Relaxed structures from a DFT study of interstitial Si in GaAs (F-43m)

They can include metastable forms and reference structures, such as a clean host or a free molecule. Learned potentials proposed many of the starting structures, and made any amorphous part.

A periodic cell (As27Ga27Si, charge -1, atomic moments summing to 0.5 μB), relaxed in r2SCAN:
55
Lattice="-8.502 0 8.502 0 8.502 8.502 -8.502 8.502 0" pbc="T T T"
Ga -2.854 0.05 2.825
Ga -0.036 2.868 2.837
Ga -2.898 5.699 2.82
Ga -5.726 8.507 2.854
As -4.322 4.271 4.222
As -7.186 7.034 4.17
As -9.975 9.982 4.264
Ga -5.712 5.721 5.64
Ga -8.647 8.454 5.596
Ga -2.911 2.891 5.662
Ga -11.314 5.741 5.66
Ga -0.056 5.694 5.675
Ga -2.899 8.521 5.654
As -6.495 9.112 6.225
As -7.129 4.292 7.065
As -9.976 7.149 7.124
As -4.241 7.056 7.114
As -12.833 9.96 7.073
As -9.986 12.784 7.082
Si -6.55 10.846 7.929
Ga -5.734 2.878 8.509
Ga -8.542 5.701 8.495
Ga -2.861 5.669 8.503
Ga -11.447 8.532 8.509
Ga -5.697 8.501 8.53
Ga -0.059 8.527 8.499
Ga -8.715 11.274 8.472
Ga -5.736 14.144 8.492
As -9.96 4.285 9.918
As -12.835 7.095 9.9
As -7.15 7.125 9.927
As -15.633 9.936 9.925
As -10.037 9.92 9.937
As -4.256 9.957 9.92
As -12.798 12.785 9.925
As -7.202 12.772 9.887
As -9.964 15.604 9.918
Ga -5.701 5.718 11.342
Ga -8.567 8.545 11.337
Ga -11.371 11.363 11.325
Ga -5.74 11.389 11.277
Ga -8.547 14.155 11.295
As -9.971 7.104 12.746
As -12.764 9.976 12.706
As -7.133 9.968 12.731
As -9.961 12.801 12.728
As -15.63 12.795 12.759
As -12.773 15.638 12.752
Ga -5.736 8.53 14.152
Ga -14.149 11.437 14.155
Ga -8.558 11.379 14.151
As -12.722 12.847 15.548
As -9.964 9.944 15.565
As -15.634 15.607 15.591
Ga -11.369 11.377 16.978

A periodic cell (As27Ga27Si, charge +1, atomic moments summing to 0.5 μB), relaxed in r2SCAN:
55
Lattice="-8.502 0 8.502 0 8.502 8.502 -8.502 8.502 0" pbc="T T T"
Ga -5.723 8.525 2.846
Ga -2.973 5.611 2.951
As -7.104 7.071 4.213
As -9.917 9.941 4.217
As -4.322 4.173 4.295
Ga -5.67 5.7 5.64
Ga -8.466 8.525 5.598
Ga -2.86 8.52 5.694
Ga -11.314 11.317 5.669
Ga -8.491 14.153 5.675
As -7.012 4.171 6.99
As -9.885 7.085 6.994
As -4.234 7.069 7.073
As -12.758 9.91 7.06
As -7.064 9.911 7.052
As -9.913 12.733 7.077
Ga -8.352 5.606 8.341
Ga -11.373 8.501 8.446
Ga -5.607 8.521 8.451
Ga -14.145 11.316 8.506
Ga -8.48 11.313 8.463
Ga -11.322 14.158 8.486
Ga -5.698 14.156 8.473
As -9.92 4.278 9.892
Si -9.921 6.922 9.884
As -12.829 7.087 9.931
As -7.007 7.085 9.867
As -15.602 9.94 9.896
As -9.914 9.921 9.899
As -4.233 9.94 9.894
As -12.732 12.736 9.898
As -7.102 12.741 9.893
As -9.92 15.594 9.893
Ga -8.477 2.864 11.337
Ga -8.459 8.496 11.348
Ga -2.824 8.518 11.306
Ga -11.353 11.312 11.333
Ga -5.693 11.318 11.283
Ga -14.133 14.152 11.321
Ga -8.518 14.162 11.298
As -12.766 9.91 12.749
As -7.074 9.914 12.735
As -9.922 12.737 12.713
As -15.568 12.772 12.746
As -12.74 15.604 12.724
As -9.942 7.085 12.797
Ga -5.665 8.486 14.145
Ga -8.526 11.317 14.117
Ga -11.339 14.152 14.12
Ga -14.166 11.339 14.151
As -9.918 9.939 15.574
As -12.765 12.774 15.553
As -15.592 15.607 15.571
Ga -8.51 8.517 16.986
Ga -11.358 11.359 16.954

A periodic cell (As27Ga27Si, charge +1, atomic moments summing to 0.5 μB), relaxed in r2SCAN:
55
Lattice="-8.502 0 8.502 0 8.502 8.502 -8.502 8.502 0" pbc="T T T"
Ga -2.824 2.826 0.009
Ga -5.657 5.641 0.034
Ga -8.524 8.503 0.048
Ga -2.853 5.644 2.832
Ga -11.266 8.504 2.815
Ga -5.67 8.499 2.843
As -4.265 4.225 4.245
As -7.082 7.074 4.25
As -9.892 9.918 4.257
Ga -2.882 2.773 5.635
Ga -11.284 5.639 5.686
Ga -5.679 5.645 5.655
Ga -8.482 8.498 5.668
Ga -2.885 8.514 5.713
Ga -8.624 14.091 5.838
As -12.804 9.849 7.027
As -7.088 4.224 7.069
As -9.892 7.087 7.093
As -4.268 7.06 7.073
As -7.07 9.92 7.083
As -10.013 12.651 7.138
Ga -5.696 2.771 8.447
Ga -8.496 5.636 8.496
Ga -2.838 5.679 8.497
Ga -11.369 8.473 8.46
Ga -5.612 8.512 8.473
Ga -8.479 11.317 8.505
As -12.692 12.643 9.823
As -9.923 4.256 9.918
As -12.752 7.09 9.927
As -7.051 7.079 9.884
As -15.583 9.915 9.932
As -9.973 9.928 9.861
As -4.218 9.903 9.922
As -7.084 12.724 9.927
As -9.903 15.553 9.928
Ga -13.966 14.088 11.219
Ga -8.521 2.833 11.311
Ga -8.598 8.562 11.262
Ga -5.654 11.307 11.314
Ga -8.488 14.146 11.344
Ga -11.325 11.314 11.359
Si -7.223 6.828 12.577
As -7.104 9.915 12.731
As -15.595 12.757 12.742
As -12.65 15.562 12.726
As -9.973 7.08 12.79
As -12.765 9.927 12.759
As -9.903 12.723 12.752
Ga -14.211 16.905 14.122
Ga -8.523 11.305 14.183
Ga -14.138 11.354 14.203
As -9.926 9.901 15.608
As -12.727 12.762 15.608
As -15.617 15.559 15.663

A periodic cell (As27Ga27Si, charge +1, atomic moments summing to 0.5 μB), relaxed in r2SCAN:
55
Lattice="-8.502 0 8.502 0 8.502 8.502 -8.502 8.502 0" pbc="T T T"
Ga -2.832 2.832 0.035
Ga -5.751 5.746 0.075
Ga -8.383 5.742 2.716
Ga -5.732 8.431 2.731
Ga -5.631 2.818 2.825
As -4.227 4.242 4.231
As -7.059 7.08 4.244
As -9.905 9.912 4.221
Ga -8.425 2.833 5.627
Ga -5.638 5.652 5.644
Ga -11.354 5.77 5.608
Ga -2.824 8.425 5.637
Ga -8.498 8.506 5.637
Ga -11.316 11.327 5.642
Ga -5.771 11.344 5.631
As -7.062 4.259 7.061
As -9.9 7.092 7.062
As -4.241 7.061 7.073
As -12.739 9.915 7.053
As -7.088 9.893 7.081
As -9.901 12.743 7.059
Ga -5.664 2.818 8.462
Ga -8.489 5.663 8.471
Ga -11.326 8.509 8.463
Ga -5.647 8.487 8.483
Ga -8.494 11.331 8.471
Ga -11.31 14.159 8.473
As -9.899 4.26 9.897
As -12.719 7.082 9.901
As -7.079 7.081 9.883
As -15.6 9.918 9.863
As -9.885 9.898 9.879
As -4.243 9.896 9.909
As -7.058 12.725 9.905
As -12.766 12.767 9.864
As -9.902 15.589 9.875
Ga -11.339 11.344 11.2
Ga -8.498 2.818 11.298
Ga -11.318 5.653 11.32
Ga -5.667 5.664 11.297
Ga -8.479 8.49 11.312
Ga -11.308 16.996 11.305
As -9.89 7.064 12.718
As -12.78 9.84 12.688
As -7.052 9.901 12.715
As -15.601 12.767 12.701
As -9.823 12.791 12.661
As -12.774 15.611 12.693
Si -11.557 11.613 13.915
Ga -8.492 5.66 14.152
Ga -5.657 8.5 14.152
As -9.942 9.946 15.522
As -12.805 12.792 15.646
As -15.587 15.591 15.556
Ga -8.527 8.507 16.932

A periodic cell (As27Ga27Si, charge +1, atomic moments summing to 0.5 μB), relaxed in r2SCAN:
55
Lattice="-8.502 0 8.502 0 8.502 8.502 -8.502 8.502 0" pbc="T T T"
Ga -0.01 0.006 0.003
Ga -2.852 2.855 0.025
Ga -2.858 0.025 2.844
Ga -5.679 2.853 2.844
Ga -0.025 2.89 2.906
Ga -2.811 5.691 2.889
Ga -5.783 8.412 3.082
As -4.272 4.276 4.268
As -7.24 6.994 4.317
As -9.947 9.954 4.251
Ga -5.696 0.014 5.684
Ga -2.8 2.885 5.666
Ga -5.677 5.692 5.678
Ga -0.012 5.693 5.691
Ga -8.533 8.55 5.675
Ga -2.84 8.508 5.721
Ga -5.701 11.365 5.74
As -7.22 4.319 6.99
As -9.889 6.998 6.972
As -4.279 7.094 7.104
As -12.752 9.936 7.093
As -7.099 9.925 7.11
As -9.91 12.778 7.113
Ga -5.785 3.052 8.402
Ga -11.143 8.425 8.416
Ga -8.529 5.694 8.531
Ga -2.834 5.707 8.501
Ga -5.682 8.518 8.523
Ga -8.474 11.364 8.507
Ga -5.708 14.181 8.495
Si -13.128 9.559 9.606
As -9.932 4.272 9.942
As -12.778 7.088 9.924
As -7.1 7.097 9.928
As -9.858 9.907 9.895
As -4.268 9.94 9.933
As -12.799 12.831 9.904
As -7.091 12.777 9.941
As -9.94 15.619 9.93
As -15.607 9.93 9.953
Ga -11.522 11.172 11.19
Ga -8.61 14.109 11.317
Ga -5.7 5.71 11.367
Ga -8.487 8.512 11.36
As -10.067 12.663 12.639
As -9.918 7.127 12.786
As -7.093 9.952 12.773
As -15.587 12.786 12.801
As -12.773 15.618 12.767
As -12.812 9.908 12.861
Ga -8.607 11.341 14.099
Ga -11.384 14.112 14.099
As -9.929 9.949 15.617
As -12.762 12.778 15.617
As -15.601 15.612 15.6

A periodic cell (As27Ga27Si, charge +2), relaxed in HSE06:
55
Lattice="-8.502 0 8.502 0 8.502 8.502 -8.502 8.502 0" pbc="T T T"
Ga -2.913 5.712 2.918
Ga -5.61 8.412 2.892
Ga -8.5 11.326 2.951
As -4.248 4.205 4.253
As -7.111 7.065 4.253
As -9.938 9.891 4.276
Ga -5.578 5.715 5.588
Ga -2.893 8.405 5.61
Ga -8.497 8.498 5.678
Ga -11.32 11.327 5.688
Ga -5.685 11.314 5.682
Ga -8.51 14.148 5.694
As -7.055 4.246 7.057
As -9.945 7.094 7.06
As -4.247 7.064 7.115
As -12.733 9.89 7.069
As -7.09 9.905 7.091
As -9.911 12.732 7.098
Si -8.508 2.853 8.493
Ga -8.504 5.771 8.497
Ga -11.328 8.499 8.507
Ga -5.68 8.496 8.495
Ga -14.052 11.326 8.508
Ga -8.504 11.312 8.504
Ga -2.956 11.324 8.5
Ga -11.314 14.148 8.499
Ga -5.689 14.146 8.511
Ga -8.506 16.894 8.506
As -9.944 4.247 9.945
As -12.752 7.064 9.892
As -7.065 7.092 9.941
As -15.561 9.882 9.947
As -9.918 9.905 9.917
As -4.279 9.888 9.939
As -7.096 12.733 9.912
As -12.729 12.771 9.941
As -9.937 15.567 9.944
Ga -8.511 8.496 11.324
Ga -11.325 11.316 11.323
Ga -5.686 11.331 11.32
Ga -8.495 14.148 11.32
Ga -14.166 14.166 11.345
Ga -11.345 16.996 11.344
As -7.068 9.888 12.726
As -9.942 12.768 12.731
As -9.891 7.063 12.757
As -12.752 9.936 12.756
As -15.57 12.77 12.782
As -12.76 15.586 12.754
Ga -8.508 11.319 14.05
Ga -11.35 14.167 14.159
Ga -14.171 16.997 14.168
As -9.944 9.873 15.567
As -12.779 12.769 15.566
As -15.569 15.567 15.574

A periodic cell (As27Ga27Si, charge +1, net moment 1 μB), relaxed in HSE06:
55
Lattice="-8.502 0 8.502 0 8.502 8.502 -8.502 8.502 0" pbc="T T T"
Ga -5.667 5.661 0.004
Ga -0.067 2.852 2.837
Ga -2.856 5.646 2.816
Ga -5.682 8.475 2.805
As -4.283 4.239 4.217
As -7.099 7.082 4.238
As -9.925 9.907 4.246
Ga -2.832 2.85 5.605
Ga -5.676 5.665 5.639
Ga -0.062 5.657 5.61
Ga -2.888 8.474 5.641
Ga -8.515 8.488 5.661
Ga -5.696 11.32 5.654
Ga -8.364 2.645 5.804
As -7.063 4.277 7.109
As -9.935 7.08 7.077
As -4.277 7.063 7.07
As -12.775 9.913 7.053
As -7.101 9.905 7.069
As -9.933 12.739 7.062
Si -6.795 1.032 7.382
Ga -8.533 5.664 8.498
Ga -2.85 5.655 8.463
Ga -11.367 8.479 8.49
Ga -5.695 8.481 8.478
Ga -8.519 11.319 8.475
Ga -2.898 11.328 8.499
Ga -0.244 8.377 8.61
Ga -14.074 11.506 8.604
As -9.958 4.241 9.889
As -12.762 7.072 9.909
As -7.101 7.062 9.898
As -15.623 9.909 9.901
As -9.943 9.91 9.888
As -4.277 9.89 9.895
As -7.104 12.741 9.884
As -12.65 12.795 10.022
As -9.997 15.444 10.041
Ga -5.707 5.653 11.323
Ga -8.53 8.474 11.285
Ga -2.847 8.511 11.325
Ga -5.672 11.328 11.276
Ga -11.273 11.297 11.403
Ga -8.478 14.072 11.405
As -9.958 7.092 12.716
As -12.789 9.909 12.73
As -7.055 9.862 12.664
As -15.612 12.74 12.742
As -12.632 15.444 12.679
As -9.814 12.627 12.86
Ga -5.557 8.38 13.933
Ga -11.268 14.071 14.196
As -10.01 9.865 15.615
As -12.79 12.743 15.572
As -15.602 15.572 15.572

A periodic cell (As27Ga27Si), relaxed in HSE06:
55
Lattice="-8.502 0 8.502 0 8.502 8.502 -8.502 8.502 0" pbc="T T T"
Ga -0.058 0.022 0.046
Ga -2.852 2.846 0.013
Ga -5.685 5.673 0.026
Ga -2.784 5.632 2.911
Ga -5.81 8.479 3.019
As -9.934 9.961 4.229
As -4.29 4.262 4.264
As -7.223 7.015 4.299
Ga -2.767 2.929 5.627
Ga -5.695 5.694 5.671
Ga -8.548 8.531 5.669
Ga -2.865 8.513 5.682
Ga -5.693 11.355 5.707
As -7.198 4.3 7.005
As -9.904 7.014 7.006
As -12.693 9.925 6.97
As -4.294 7.106 7.092
As -7.125 9.932 7.095
As -9.92 12.804 7.119
Ga -5.814 3.1 8.545
Ga -8.537 5.68 8.521
Ga -2.869 5.709 8.508
Ga -11.221 8.412 8.453
Ga -5.707 8.522 8.514
Ga -8.528 11.346 8.516
As -13.627 9.302 9.186
As -9.918 4.242 9.945
As -7.123 7.105 9.929
As -9.944 9.905 9.896
As -4.286 9.941 9.926
As -12.785 12.848 9.94
As -7.123 12.765 9.927
As -9.983 15.6 9.927
As -12.725 6.986 9.986
Si -15.758 9.884 9.97
Ga -8.538 8.519 11.347
Ga -2.872 8.527 11.342
Ga -11.485 11.242 11.257
Ga -5.708 11.348 11.341
Ga -8.611 14.129 11.316
Ga -5.697 5.726 11.37
Ga -16.968 11.395 11.402
As -10.034 12.685 12.689
As -9.915 7.103 12.801
As -12.821 9.901 12.811
As -7.116 9.928 12.761
As -15.585 12.815 12.815
As -12.776 15.618 12.767
Ga -8.599 11.311 14.133
Ga -11.391 14.127 14.129
Ga -5.695 8.515 14.173
Ga -16.974 14.229 14.246
As -9.965 9.913 15.598
As -12.778 12.763 15.612
As -15.583 15.642 15.653

A periodic cell (As27Ga27Si, charge -1, net moment 1 μB), relaxed in HSE06:
55
Lattice="-8.502 0 8.502 0 8.502 8.502 -8.502 8.502 0" pbc="T T T"
Ga -2.845 2.854 0.011
Ga -5.691 5.701 0.018
Si -7.815 9.47 2.133
Ga -5.659 2.854 2.849
Ga -2.868 5.69 2.845
Ga -11.3 8.494 2.83
Ga -5.721 8.472 2.923
As -9.8 9.934 4.121
As -4.221 4.238 4.272
As -7.073 6.979 4.317
Ga -11.213 11.261 5.543
Ga -8.499 8.498 5.618
Ga -8.506 2.817 5.701
Ga -5.663 5.613 5.696
Ga -11.341 5.68 5.677
Ga -14.176 8.534 5.732
Ga -2.852 8.503 5.681
Ga -8.518 14.185 5.705
As -12.64 9.991 6.973
As -7.131 4.291 7.104
As -9.938 7.14 7.068
As -4.269 7.075 7.095
As -7.105 9.927 7.069
As -9.948 12.737 7.053
Ga -5.508 3.053 8.378
Ga -8.528 5.75 8.494
Ga -11.38 8.533 8.497
Ga -5.668 8.536 8.496
Ga -8.518 11.357 8.488
Ga -11.381 14.108 8.488
Ga -0.121 8.45 8.571
As -14.633 9.401 8.94
As -9.962 4.347 9.891
As -7.094 7.138 9.928
As -9.932 9.934 9.913
As -4.242 9.926 9.938
As -7.092 12.746 9.924
As -10.013 15.464 9.908
As -12.759 7.093 9.961
As -12.758 12.803 9.989
Ga -8.41 3.092 11.246
Ga -8.519 14.148 11.348
Ga -5.66 5.763 11.371
Ga -8.524 8.536 11.361
Ga -11.352 11.322 11.35
As -9.932 7.095 12.767
As -12.782 9.924 12.771
As -7.077 9.932 12.774
As -9.932 12.733 12.781
As -15.559 12.855 12.794
As -12.739 15.646 12.789
Ga -14.183 11.361 14.177
As -9.939 9.916 15.618
As -12.769 12.781 15.604
As -15.645 15.593 15.603

A periodic cell (As27Ga27Si, charge -2), relaxed in HSE06:
55
Lattice="-8.502 0 8.502 0 8.502 8.502 -8.502 8.502 0" pbc="T T T"
Ga -2.842 2.848 0.013
Ga -5.697 5.672 0.048
Ga -8.58 8.494 0.14
Ga -5.677 2.844 2.853
Ga -2.854 5.626 2.88
Ga -5.752 8.402 2.99
As -9.695 9.892 4.032
As -4.231 4.212 4.295
As -7.111 6.923 4.37
Ga -11.065 11.289 5.413
Ga -5.685 5.582 5.731
Ga -11.34 5.712 5.699
Ga -8.543 8.445 5.657
Ga -2.849 8.503 5.69
Ga -5.685 11.348 5.686
Ga -5.674 0.089 5.751
Ga -8.46 14.216 5.758
As -12.531 10.063 6.788
As -9.938 12.755 7.041
As -7.186 4.289 7.115
As -4.279 7.069 7.096
As -10.052 7.216 7.143
As -7.129 9.909 7.068
Ga -5.46 3.061 8.223
Ga -8.591 5.784 8.469
Ga -5.691 8.524 8.502
Ga -8.55 11.338 8.484
Ga -11.386 14.113 8.498
Ga -11.658 8.673 8.611
As -14.311 9.432 8.886
As -9.936 4.317 9.908
As -7.133 7.136 9.93
As -9.984 9.939 9.911
As -4.252 9.916 9.937
As -7.13 12.727 9.933
As -12.796 12.798 9.942
As -10.01 15.467 9.906
As -12.777 7.006 10.041
Si -16.043 9.559 10.468
Ga -8.321 3.07 11.209
Ga -5.657 5.771 11.35
Ga -11.416 11.316 11.336
Ga -11.307 16.98 11.329
Ga -8.574 8.532 11.359
Ga -8.559 14.132 11.37
As -9.93 7.065 12.794
As -12.802 9.895 12.789
As -7.119 9.935 12.771
As -9.995 12.725 12.781
As -15.544 12.865 12.802
As -12.761 15.653 12.793
Ga -8.55 11.324 14.197
As -9.934 9.895 15.636
As -12.771 12.778 15.609
As -15.603 15.649 15.663

A periodic cell (As27Ga27Si, charge +1, net moment 1 μB), relaxed in HSE06:
55
Lattice="-8.502 0 8.502 0 8.502 8.502 -8.502 8.502 0" pbc="T T T"
Ga -5.662 5.644 0.021
Ga -8.485 5.646 2.84
Ga -5.695 8.496 2.806
Ga -2.927 5.729 2.938
Ga -11.317 8.465 2.861
Ga -8.497 11.307 2.903
As -7.083 7.08 4.243
As -4.232 4.205 4.271
As -9.917 9.885 4.28
Ga -5.564 5.727 5.579
Ga -2.915 8.416 5.591
Ga -14.147 8.47 5.689
Ga -8.482 8.486 5.68
Ga -11.304 11.313 5.699
Ga -5.67 11.311 5.675
Ga -8.49 14.143 5.69
As -6.974 4.264 7.028
As -9.937 7.092 7.068
As -4.235 7.063 7.114
As -12.723 9.886 7.087
As -7.078 9.903 7.097
As -9.9 12.736 7.105
Si -8.802 3.152 8.21
Ga -8.518 5.752 8.489
Ga -11.324 8.488 8.523
Ga -5.673 8.486 8.506
Ga -14.104 11.307 8.504
Ga -8.489 11.317 8.516
Ga -2.952 11.311 8.511
Ga -11.314 14.142 8.516
Ga -8.486 16.921 8.515
As -12.761 7.083 9.921
As -7.062 7.072 9.941
As -15.603 9.921 9.903
As -9.907 9.903 9.928
As -12.741 12.743 9.931
As -7.076 12.732 9.931
As -9.912 15.556 9.94
As -9.978 4.263 10.036
As -4.262 9.863 9.961
Ga -8.497 8.487 11.332
Ga -11.331 11.312 11.333
Ga -5.666 11.316 11.335
Ga -14.154 14.146 11.353
As -12.772 9.917 12.733
As -7.043 9.868 12.74
As -9.924 12.745 12.74
As -9.892 7.065 12.769
As -15.574 12.744 12.768
As -12.742 15.561 12.771
Ga -8.494 11.307 14.057
Ga -11.324 14.139 14.18
As -9.954 9.801 15.557
As -12.767 12.749 15.58
As -15.563 15.552 15.594

A periodic cell (As27Ga27Si, charge +4), relaxed in HSE06:
55
Lattice="-8.502 0 8.502 0 8.502 8.502 -8.502 8.502 0" pbc="T T T"
Ga -0.022 2.836 2.822
Ga -5.491 2.85 2.863
Ga -7.938 5.635 2.862
Ga -11.335 8.378 3.167
As -4.058 4.229 4.246
As -9.83 9.895 4.295
As -6.886 7.155 4.386
Ga -8.303 3.138 5.344
Ga -5.49 5.6 5.649
Ga -5.736 0.104 5.716
Ga -11.368 5.737 5.697
Ga -0.04 5.687 5.661
Ga -8.452 8.495 5.734
Ga -11.251 11.29 5.715
As -7.026 4.336 7.048
As -9.903 7.092 7.077
As -12.725 9.913 7.085
As -7.017 9.914 7.106
As -9.854 12.733 7.114
As -4.108 7.098 7.196
Si -8.441 0.256 8.26
Ga -5.718 2.781 8.405
Ga -11.238 2.951 8.441
Ga -14.102 5.726 8.499
Ga -8.476 5.712 8.475
Ga -11.3 8.512 8.485
Ga -5.678 8.481 8.535
Ga -8.467 11.292 8.506
Ga -11.359 13.893 8.604
Ga -2.348 8.29 8.686
As -6.883 12.632 9.831
As -9.853 4.283 9.902
As -12.689 7.102 9.901
As -7.086 7.089 9.925
As -4.021 9.751 9.892
As -15.638 9.88 9.878
As -9.911 9.932 9.902
As -12.917 12.656 9.94
As -10.014 14.993 10.517
Ga -11.263 5.703 11.299
Ga -14.101 8.488 11.293
Ga -8.499 8.525 11.291
Ga -11.377 11.306 11.257
Ga -5.738 5.656 11.353
As -10.074 12.988 12.504
As -7.018 9.951 12.628
As -9.884 7.117 12.733
As -12.769 9.965 12.74
As -15.623 12.747 12.774
As -12.926 15.558 12.877
Ga -11.275 8.564 14.077
Ga -14.185 11.355 14.166
As -9.758 10.175 15.336
As -12.759 12.768 15.556
As -15.658 15.643 15.621

A periodic cell (As27Ga27Si, charge +3, net moment 1 μB), relaxed in HSE06:
55
Lattice="-8.502 0 8.502 0 8.502 8.502 -8.502 8.502 0" pbc="T T T"
Ga -0.03 2.843 2.812
Ga -5.521 2.874 2.842
Ga -8.204 5.57 2.927
Ga -11.396 8.427 3.139
As -4.086 4.248 4.238
As -6.961 7.128 4.308
As -9.851 9.903 4.281
Ga -8.248 3.018 5.446
Ga -5.529 5.641 5.626
Ga -5.694 0.049 5.731
Ga -11.284 5.684 5.684
Ga -0.044 5.691 5.653
Ga -8.449 8.494 5.705
Ga -11.264 11.307 5.7
As -6.974 4.317 7.074
As -9.88 7.095 7.083
As -4.112 7.141 7.141
As -12.709 9.91 7.088
As -7.034 9.934 7.08
As -9.87 12.746 7.11
Si -8.479 0.274 8.242
Ga -5.682 2.773 8.448
Ga -11.233 2.965 8.406
Ga -14.136 5.731 8.51
Ga -8.441 5.706 8.47
Ga -11.283 8.513 8.492
Ga -5.671 8.506 8.497
Ga -8.459 11.315 8.507
Ga -11.42 13.919 8.554
Ga -2.31 8.241 8.785
As -4.036 9.809 9.841
As -9.854 4.297 9.887
As -12.697 7.108 9.896
As -7.046 7.091 9.912
As -15.652 9.883 9.868
As -9.882 9.929 9.905
As -6.952 12.695 9.87
As -12.865 12.636 9.975
As -10.19 15.072 10.445
Ga -11.268 5.71 11.293
Ga -14.128 8.487 11.288
Ga -8.456 8.524 11.291
Ga -11.287 11.327 11.316
Ga -5.707 5.653 11.351
As -6.956 9.911 12.649
As -9.876 7.129 12.717
As -12.765 9.969 12.712
As -9.89 12.797 12.704
As -15.619 12.752 12.763
As -12.873 15.52 12.89
Ga -11.265 8.589 14.064
Ga -14.167 11.361 14.154
As -9.753 10.174 15.328
As -12.765 12.798 15.55
As -15.675 15.652 15.622

A periodic cell (As27Ga27Si, charge +2), relaxed in DD-RSH-CAM:
55
Lattice="-8.502 0 8.502 0 8.502 8.502 -8.502 8.502 0" pbc="T T T"
Ga -2.913 5.712 2.918
Ga -5.61 8.412 2.892
Ga -8.5 11.326 2.951
As -4.248 4.205 4.253
As -7.111 7.065 4.253
As -9.938 9.891 4.276
Ga -5.578 5.715 5.588
Ga -2.893 8.405 5.61
Ga -8.497 8.498 5.678
Ga -11.32 11.327 5.688
Ga -5.685 11.314 5.682
Ga -8.51 14.148 5.694
As -7.055 4.246 7.057
As -9.945 7.094 7.06
As -4.247 7.064 7.115
As -12.733 9.89 7.069
As -7.09 9.905 7.091
As -9.911 12.732 7.098
Si -8.508 2.853 8.493
Ga -8.504 5.771 8.497
Ga -11.328 8.499 8.507
Ga -5.68 8.496 8.495
Ga -14.052 11.326 8.508
Ga -8.504 11.312 8.504
Ga -2.956 11.324 8.5
Ga -11.314 14.148 8.499
Ga -5.689 14.146 8.511
Ga -8.506 16.894 8.506
As -9.944 4.247 9.945
As -12.752 7.064 9.892
As -7.065 7.092 9.941
As -15.561 9.882 9.947
As -9.918 9.905 9.917
As -4.279 9.888 9.939
As -7.096 12.733 9.912
As -12.729 12.771 9.941
As -9.937 15.567 9.944
Ga -8.511 8.496 11.324
Ga -11.325 11.316 11.323
Ga -5.686 11.331 11.32
Ga -8.495 14.148 11.32
Ga -14.166 14.166 11.345
Ga -11.345 16.996 11.344
As -7.068 9.888 12.726
As -9.942 12.768 12.731
As -9.891 7.063 12.757
As -12.752 9.936 12.756
As -15.57 12.77 12.782
As -12.76 15.586 12.754
Ga -8.508 11.319 14.05
Ga -11.35 14.167 14.159
Ga -14.171 16.997 14.168
As -9.944 9.873 15.567
As -12.779 12.769 15.566
As -15.569 15.567 15.574

A periodic cell (As27Ga27Si, charge +1, net moment 1 μB), relaxed in DD-RSH-CAM:
55
Lattice="-8.502 0 8.502 0 8.502 8.502 -8.502 8.502 0" pbc="T T T"
Ga -5.669 5.665 0.003
Ga -0.066 2.851 2.835
Ga -2.855 5.645 2.817
Ga -5.685 8.477 2.801
As -4.285 4.239 4.217
As -7.099 7.085 4.237
As -9.924 9.908 4.248
Ga -2.834 2.85 5.606
Ga -5.677 5.665 5.638
Ga -0.061 5.66 5.611
Ga -2.889 8.476 5.639
Ga -8.514 8.488 5.661
Ga -5.697 11.32 5.653
Ga -8.364 2.644 5.804
As -12.783 9.914 7.05
As -7.061 4.275 7.111
As -9.937 7.083 7.077
As -4.277 7.064 7.069
As -7.102 9.905 7.069
As -9.932 12.739 7.061
Si -6.796 1.035 7.381
Ga -8.534 5.664 8.497
Ga -2.85 5.655 8.461
Ga -11.371 8.482 8.487
Ga -5.696 8.48 8.477
Ga -8.519 11.318 8.475
Ga -2.899 11.329 8.497
Ga -0.247 8.372 8.614
Ga -14.069 11.508 8.609
As -9.958 4.24 9.888
As -12.762 7.073 9.909
As -7.101 7.062 9.897
As -15.626 9.91 9.894
As -9.946 9.911 9.885
As -4.278 9.889 9.894
As -7.105 12.743 9.881
As -12.643 12.797 10.028
As -9.999 15.437 10.048
Ga -5.708 5.653 11.324
Ga -8.531 8.476 11.284
Ga -2.847 8.513 11.325
Ga -5.674 11.329 11.274
Ga -11.268 11.296 11.407
Ga -8.477 14.068 11.409
As -9.957 7.094 12.717
As -12.791 9.91 12.727
As -7.053 9.861 12.665
As -15.613 12.74 12.743
As -12.624 15.437 12.677
As -9.808 12.622 12.866
Ga -14.055 16.876 13.93
Ga -11.264 14.067 14.198
As -10.009 9.864 15.617
As -12.793 12.745 15.571
As -15.603 15.58 15.572

A periodic cell (As27Ga27Si), relaxed in DD-RSH-CAM:
55
Lattice="-8.502 0 8.502 0 8.502 8.502 -8.502 8.502 0" pbc="T T T"
Ga -0.057 0.021 0.045
Ga -2.852 2.846 0.013
Ga -5.683 5.675 0.028
Ga -2.78 5.631 2.915
Ga -5.809 8.473 3.022
As -9.935 9.963 4.226
As -4.293 4.262 4.263
As -7.23 7.01 4.299
Ga -2.765 2.933 5.627
Ga -5.693 0.017 5.676
Ga -5.695 5.694 5.672
Ga -8.55 8.533 5.668
Ga -2.864 8.513 5.683
Ga -5.692 11.356 5.71
As -7.202 4.299 6.999
As -9.905 7.011 7.001
As -12.69 9.931 6.975
As -4.295 7.107 7.092
As -7.125 9.932 7.095
As -9.918 12.805 7.121
Ga -5.814 3.098 8.541
Ga -8.537 5.68 8.52
Ga -2.869 5.71 8.507
Ga -11.221 8.409 8.452
Ga -5.707 8.522 8.514
Ga -8.526 11.346 8.517
As -13.63 9.292 9.182
As -9.917 4.241 9.943
As -7.124 7.105 9.928
As -9.943 9.904 9.893
As -4.287 9.942 9.925
As -12.786 12.849 9.939
As -7.122 12.767 9.927
As -9.983 15.602 9.928
As -12.723 6.987 9.99
Si -15.754 9.885 9.973
Ga -11.493 11.233 11.249
Ga -8.537 8.52 11.348
Ga -2.872 8.528 11.341
Ga -5.709 11.348 11.341
Ga -8.615 14.125 11.316
Ga -5.696 5.729 11.371
Ga -16.966 11.4 11.407
As -10.043 12.676 12.68
As -9.912 7.104 12.802
As -12.823 9.9 12.813
As -7.115 9.929 12.762
As -15.581 12.82 12.819
As -12.776 15.621 12.771
Ga -8.603 11.312 14.128
Ga -11.391 14.123 14.125
Ga -16.973 14.23 14.248
As -9.963 9.914 15.599
As -12.776 12.765 15.614
As -15.58 15.643 15.654
